Crystal record: ScFeTa2O8 (Imm2)

ScFeTa2O8 was derived from ScAlTa2O8 (Imm2; itself made from AlTaO4 by substitution) by replacing Al by Fe.

How was it computed?
We optimised the atoms and lattice with plane-wave PBE in VASP, keeping the symmetry. For comparison we relaxed it with the machine-learned potential SevenNet-0.

Computing times, on virtual CPUs of a shared server
Method | k-points | One run
PBE (VASP) | 6×6×6 | 2.2 min on 8 CPUs
SevenNet-0 | n/a | under 1 s on 1 CPU
One run is the wall time to compute the 12-atom cell from scratch, at fixed geometry with those k-points, plus any analysis of its bands, orbitals and charges, which differs between methods.

The spins were started parallel, and another order may lie lower.

Where are the atoms?
The crystal is orthorhombic (Imm2). Its primitive cell in POSCAR format:
ScFeTa2O8
1.0
3.3857 -3.3561 -3.1211
-3.3857 3.3561 -3.1211
3.3857 3.3561 3.1211
O Fe Sc Ta
8 1 1 2
Direct
0.2382 0.9368 0.6985
0.7659 0.4656 0.6997
0.2963 0.4934 0.803
0.8183 0.0104 0.8079
0.6904 0.4934 0.197
0.2025 0.0104 0.1921
0.7659 0.0663 0.3003
0.2382 0.5397 0.3015
0.7527 0.7527 0
0.4999 0.9999 0.5
0.2408 0.2408 0
0.9908 0.4908 0.5

Sc has 6 O at 2.09 to 2.13 Å; Ta has 6 O at 1.94 to 2.07 Å; Fe has 6 O at 2.02 to 2.10 Å.

What does the calculation predict?
Property | PBE | SevenNet-0
Band gap (eV) | 0.57 | n/a
Formation energy (eV/atom) | −2.649 | n/a
Spin moment per atom (μB) | 0.42 | n/a
Volume per atom (Å³) | 11.82 | 11.84
Bulk modulus (GPa) | n/a | 186

In PBE the valence edge is mainly O p and Fe d; the conduction edge is mainly Fe d. Local-orbital PBE in the program CP2K disagrees on the band gap, giving 0.86 eV.

What is known of its stability?
At 0 K, SevenNet-0 finds no imaginary vibration at the zone centre.